Relaxed structures: LiVOsSn

In LiVOsSn, a fraction x of the Sn atoms was replaced by Pb. Every composition used one cell of 16 atoms with 4 of these sites, and the atoms and the lattice relaxed.

LiVOsSn (F-43m), relaxed in HSE06 (VASP):
{"group": "F-43m", "cell": {"a": 6.157}, "sites": [["Li", "4a", 0, 0, 0], ["Os", "4b", 0, 0, 0.5], ["Sn", "4d", 0.25, 0.25, 0.75], ["V", "4c", 0.25, 0.25, 0.25]]}

LiVOsSn (F-43m), relaxed in SOGGA (VASP):
{"group": "F-43m", "cell": {"a": 6.135}, "sites": [["Li", "4a", 0, 0, 0], ["Os", "4b", 0, 0, 0.5], ["Sn", "4d", 0.25, 0.25, 0.75], ["V", "4c", 0.25, 0.25, 0.25]]}

Li4V4Os4Sn3Pb (P-43m), relaxed in PBEsol (Quantum ESPRESSO):
{"group": "P-43m", "cell": {"a": 6.179}, "sites": [["Li", "4e", 0.2479, 0.2479, 0.7521], ["Os", "4e", 0.2468, 0.2468, 0.2468], ["Pb", "1b", 0.5, 0.5, 0.5], ["Sn", "3d", 0, 0, 0.5], ["V", "1a", 0, 0, 0], ["V", "3c", 0, 0.5, 0.5]]}

Li4V4Os4Sn3Pb (P-43m), relaxed in r2SCAN (VASP):
{"group": "P-43m", "cell": {"a": 6.208}, "sites": [["Li", "4e", 0.2474, 0.2474, 0.7526], ["Os", "4e", 0.2468, 0.2468, 0.2468], ["Pb", "1b", 0.5, 0.5, 0.5], ["Sn", "3d", 0, 0, 0.5], ["V", "1a", 0, 0, 0], ["V", "3c", 0, 0.5, 0.5]]}

Li4V4Os4Sn3Pb (P-43m), relaxed in SOGGA (VASP):
{"group": "P-43m", "cell": {"a": 6.16}, "sites": [["Li", "4e", 0.2481, 0.2481, 0.7519], ["Os", "4e", 0.247, 0.247, 0.247], ["Pb", "1b", 0.5, 0.5, 0.5], ["Sn", "3d", 0, 0, 0.5], ["V", "1a", 0, 0, 0], ["V", "3c", 0, 0.5, 0.5]]}

Li2V2Os2SnPb (P-4m2), relaxed in HSE06 (VASP):
{"group": "P-4m2", "cell": {"a": 4.385, "c": 6.216}, "sites": [["Li", "2g", 0, 0.5, 0.246], ["Os", "2g", 0, 0.5, 0.756], ["Pb", "1d", 0, 0, 0.5], ["Sn", "1b", 0.5, 0.5, 0], ["V", "1a", 0, 0, 0], ["V", "1c", 0.5, 0.5, 0.5]]}

Li2V2Os2SnPb (P-4m2), relaxed in PBEsol (Quantum ESPRESSO):
{"group": "P-4m2", "cell": {"a": 4.383, "c": 6.217}, "sites": [["Li", "2g", 0, 0.5, 0.2455], ["Os", "2g", 0, 0.5, 0.7566], ["Pb", "1d", 0, 0, 0.5], ["Sn", "1b", 0.5, 0.5, 0], ["V", "1a", 0, 0, 0], ["V", "1c", 0.5, 0.5, 0.5]]}

Li2V2Os2SnPb (P-4m2), relaxed in r2SCAN (VASP):
{"group": "P-4m2", "cell": {"a": 4.405, "c": 6.247}, "sites": [["Li", "2g", 0, 0.5, 0.2444], ["Os", "2g", 0, 0.5, 0.7567], ["Pb", "1d", 0, 0, 0.5], ["Sn", "1b", 0.5, 0.5, 0], ["V", "1a", 0, 0, 0], ["V", "1c", 0.5, 0.5, 0.5]]}

Li2V2Os2SnPb (P-4m2), relaxed in SOGGA (VASP):
{"group": "P-4m2", "cell": {"a": 4.369, "c": 6.195}, "sites": [["Li", "2g", 0, 0.5, 0.246], ["Os", "2g", 0, 0.5, 0.7563], ["Pb", "1d", 0, 0, 0.5], ["Sn", "1b", 0.5, 0.5, 0], ["V", "1a", 0, 0, 0], ["V", "1c", 0.5, 0.5, 0.5]]}

Li4V4Os4SnPb3 (P-43m), relaxed in PBEsol (Quantum ESPRESSO):
{"group": "P-43m", "cell": {"a": 6.23}, "sites": [["Li", "4e", 0.2476, 0.2476, 0.2476], ["Os", "4e", 0.2466, 0.2466, 0.7534], ["Pb", "3c", 0, 0.5, 0.5], ["Sn", "1a", 0, 0, 0], ["V", "1b", 0.5, 0.5, 0.5], ["V", "3d", 0, 0, 0.5]]}

Li4V4Os4SnPb3 (P-43m), relaxed in r2SCAN (VASP):
{"group": "P-43m", "cell": {"a": 6.26}, "sites": [["Li", "4e", 0.2465, 0.2465, 0.2465], ["Os", "4e", 0.2465, 0.2465, 0.7535], ["Pb", "3c", 0, 0.5, 0.5], ["Sn", "1a", 0, 0, 0], ["V", "1b", 0.5, 0.5, 0.5], ["V", "3d", 0, 0, 0.5]]}

Li4V4Os4SnPb3 (P-43m), relaxed in SOGGA (VASP):
{"group": "P-43m", "cell": {"a": 6.209}, "sites": [["Li", "4e", 0.2479, 0.2479, 0.2479], ["Os", "4e", 0.2467, 0.2467, 0.7533], ["Pb", "3c", 0, 0.5, 0.5], ["Sn", "1a", 0, 0, 0], ["V", "1b", 0.5, 0.5, 0.5], ["V", "3d", 0, 0, 0.5]]}

LiVOsPb (F-43m), relaxed in HSE06 (VASP):
{"group": "F-43m", "cell": {"a": 6.256}, "sites": [["Li", "4a", 0, 0, 0], ["Os", "4b", 0, 0, 0.5], ["Pb", "4d", 0.25, 0.25, 0.75], ["V", "4c", 0.25, 0.25, 0.25]]}

LiVOsPb (F-43m), relaxed in PBEsol (Quantum ESPRESSO):
{"group": "F-43m", "cell": {"a": 6.256}, "sites": [["Li", "4a", 0, 0, 0], ["Os", "4b", 0, 0, 0.5], ["Pb", "4d", 0.25, 0.25, 0.75], ["V", "4c", 0.25, 0.25, 0.25]]}

LiVOsPb (F-43m), relaxed in SOGGA (VASP):
{"group": "F-43m", "cell": {"a": 6.234}, "sites": [["Li", "4a", 0, 0, 0], ["Os", "4b", 0, 0, 0.5], ["Pb", "4d", 0.25, 0.25, 0.75], ["V", "4c", 0.25, 0.25, 0.25]]}
